Relaxed structures: BiVO4

In BiVO4, every V atom was replaced by Nb, Sb or Ta. Each began in the structure of BiVO4, and the atoms and the lattice relaxed within its symmetry.

BiVO4 (I41/amd), relaxed in r2SCAN (VASP):
{"group": "I4_1/amd", "origin": 2, "cell": {"a": 7.309, "c": 6.454}, "sites": [["Bi", "4b", 0, 0.25, 0.375], ["O", "16h", 0, 0.0686, 0.7057], ["V", "4a", 0, 0.25, 0.875]]}

BiVO4 (I41/amd), relaxed in LAK (VASP):
{"group": "I4_1/amd", "origin": 2, "cell": {"a": 7.354, "c": 6.53}, "sites": [["Bi", "4b", 0, 0.25, 0.375], ["O", "16h", 0, 0.0685, 0.7054], ["V", "4a", 0, 0.25, 0.875]]}

BiVO4 (I41/amd), relaxed in MS0 (VASP):
{"group": "I4_1/amd", "origin": 2, "cell": {"a": 7.336, "c": 6.449}, "sites": [["Bi", "4b", 0, 0.25, 0.375], ["O", "16h", 0, 0.0684, 0.7049], ["V", "4a", 0, 0.25, 0.875]]}

BiNbO4 (I41/amd), relaxed in r2SCAN (VASP):
{"group": "I4_1/amd", "origin": 2, "cell": {"a": 7.443, "c": 6.797}, "sites": [["Bi", "4b", 0, 0.25, 0.375], ["Nb", "4a", 0, 0.25, 0.875], ["O", "16h", 0, 0.061, 0.6987]]}

BiNbO4 (I41/amd), relaxed in LAK (VASP):
{"group": "I4_1/amd", "origin": 2, "cell": {"a": 7.501, "c": 6.905}, "sites": [["Bi", "4b", 0, 0.25, 0.375], ["Nb", "4a", 0, 0.25, 0.875], ["O", "16h", 0, 0.0599, 0.6979]]}

BiNbO4 (I41/amd), relaxed in MS0 (VASP):
{"group": "I4_1/amd", "origin": 2, "cell": {"a": 7.447, "c": 6.776}, "sites": [["Bi", "4b", 0, 0.25, 0.375], ["Nb", "4a", 0, 0.25, 0.875], ["O", "16h", 0, 0.061, 0.6996]]}

BiSbO4 (I41/amd), relaxed in PBEsol (VASP):
{"group": "I4_1/amd", "origin": 2, "cell": {"a": 7.439, "c": 6.86}, "sites": [["Bi", "4b", 0, 0.25, 0.375], ["O", "16h", 0, 0.064, 0.6855], ["Sb", "4a", 0, 0.25, 0.875]]}

BiSbO4 (I41/amd), relaxed in LAK (VASP):
{"group": "I4_1/amd", "origin": 2, "cell": {"a": 7.47, "c": 6.946}, "sites": [["Bi", "4b", 0, 0.25, 0.375], ["O", "16h", 0, 0.0648, 0.6895], ["Sb", "4a", 0, 0.25, 0.875]]}

BiSbO4 (I41/amd), relaxed in MS0 (VASP):
{"group": "I4_1/amd", "origin": 2, "cell": {"a": 7.455, "c": 6.891}, "sites": [["Bi", "4b", 0, 0.25, 0.375], ["O", "16h", 0, 0.0642, 0.687], ["Sb", "4a", 0, 0.25, 0.875]]}

BiTaO4 (I41/amd), relaxed in r2SCAN (VASP):
{"group": "I4_1/amd", "origin": 2, "cell": {"a": 7.456, "c": 6.812}, "sites": [["Bi", "4b", 0, 0.25, 0.375], ["O", "16h", 0, 0.06, 0.6993], ["Ta", "4a", 0, 0.25, 0.875]]}

BiTaO4 (I41/amd), relaxed in LAK (VASP):
{"group": "I4_1/amd", "origin": 2, "cell": {"a": 7.484, "c": 6.889}, "sites": [["Bi", "4b", 0, 0.25, 0.375], ["O", "16h", 0, 0.0602, 0.7003], ["Ta", "4a", 0, 0.25, 0.875]]}

BiTaO4 (I41/amd), relaxed in MS0 (VASP):
{"group": "I4_1/amd", "origin": 2, "cell": {"a": 7.462, "c": 6.789}, "sites": [["Bi", "4b", 0, 0.25, 0.375], ["O", "16h", 0, 0.0602, 0.6998], ["Ta", "4a", 0, 0.25, 0.875]]}

BiSbO4 (I41/amd), held on the lattice of BiVO4, relaxed in r2SCAN (VASP):
{"group": "I4_1/amd", "origin": 2, "cell": {"a": 7.309, "c": 6.454}, "sites": [["Bi", "4b", 0, 0.25, 0.375], ["O", "16h", 0, 0.0583, 0.6877], ["Sb", "4a", 0, 0.25, 0.875]]}

BiSbO4 (I41/amd), held on the lattice of BiVO4, relaxed in PBEsol (VASP):
{"group": "I4_1/amd", "origin": 2, "cell": {"a": 7.303, "c": 6.412}, "sites": [["Bi", "4b", 0, 0.25, 0.375], ["O", "16h", 0, 0.0573, 0.6853], ["Sb", "4a", 0, 0.25, 0.875]]}

BiSbO4 (I41/amd), held on the lattice of BiVO4, relaxed in LAK (VASP):
{"group": "I4_1/amd", "origin": 2, "cell": {"a": 7.354, "c": 6.53}, "sites": [["Bi", "4b", 0, 0.25, 0.375], ["O", "16h", 0, 0.0598, 0.6878], ["Sb", "4a", 0, 0.25, 0.875]]}

BiSbO4 (I41/amd), held on the lattice of BiVO4, relaxed in MS0 (VASP):
{"group": "I4_1/amd", "origin": 2, "cell": {"a": 7.336, "c": 6.449}, "sites": [["Bi", "4b", 0, 0.25, 0.375], ["O", "16h", 0, 0.0579, 0.6866], ["Sb", "4a", 0, 0.25, 0.875]]}
